Relaxed structures: SrCuInS3

One point defect at a time was put into SrCuInS3: Sr vacancy; In-on-Sr antisite. The perfect cell has 36 atoms. Its lattice was held, and the atoms relaxed.

SrCuInS3 (Cmcm), relaxed in PBEsol:
{"group": "Cmcm", "cell": {"a": 3.855, "b": 12.488, "c": 10.043}, "sites": [["Cu", "4c", 0, 0.4654, 0.75], ["In", "4a", 0, 0, 0], ["S", "4c", 0, 0.0719, 0.75], ["S", "8f", 0, 0.3633, 0.5566], ["Sr", "4c", 0, 0.251, 0.25]]}

A neutral Sr vacancy in SrCuInS3 (Cmcm), 36-atom cell, relaxed in PBEsol:
{"group": "Amm2", "cell": {"a": 10.043, "b": 11.565, "c": 12.488}, "sites": [["Cu", "2a", 0, 0, 0.8667], ["Cu", "2b", 0.5, 0, 0.7999], ["Cu", "4d", 0, 0.1681, 0.3673], ["Cu", "4e", 0.5, 0.1628, 0.2942], ["In", "4c", 0.2513, 0, 0.3334], ["In", "8f", 0.2487, 0.1655, 0.8338], ["S", "2a", 0, 0, 0.2642], ["S", "2b", 0.5, 0, 0.4064], ["S", "4c", 0.1904, 0, 0.9689], ["S", "4c", 0.308, 0, 0.694], ["S", "4d", 0, 0.1667, 0.7613], ["S", "4e", 0.5, 0.1682, 0.8958], ["S", "8f", 0.1913, 0.1663, 0.4727], ["S", "8f", 0.3026, 0.1692, 0.2015], ["Sr", "2a", 0, 0, 0.5846], ["Sr", "4d", 0, 0.1658, 0.0845], ["Sr", "4e", 0.5, 0.1778, 0.5826]]}

A neutral In-on-Sr antisite in SrCuInS3 (Cmcm), 36-atom cell, relaxed in PBEsol:
{"group": "Amm2", "cell": {"a": 10.043, "b": 11.565, "c": 12.488}, "sites": [["Cu", "2a", 0, 0, 0.8684], ["Cu", "2b", 0.5, 0, 0.7944], ["Cu", "4d", 0, 0.1669, 0.3691], ["Cu", "4e", 0.5, 0.1584, 0.2885], ["In", "2b", 0.5, 0, 0.0695], ["In", "4c", 0.2493, 0, 0.3347], ["In", "8f", 0.2479, 0.1659, 0.8347], ["S", "2a", 0, 0, 0.2628], ["S", "2b", 0.5, 0, 0.4059], ["S", "4c", 0.1929, 0, 0.9721], ["S", "4c", 0.3057, 0, 0.6965], ["S", "4d", 0, 0.1664, 0.7628], ["S", "4e", 0.5, 0.1664, 0.9014], ["S", "8f", 0.1927, 0.1663, 0.4724], ["S", "8f", 0.3027, 0.1695, 0.1998], ["Sr", "2a", 0, 0, 0.5852], ["Sr", "4d", 0, 0.167, 0.0857], ["Sr", "4e", 0.5, 0.1712, 0.5821]]}
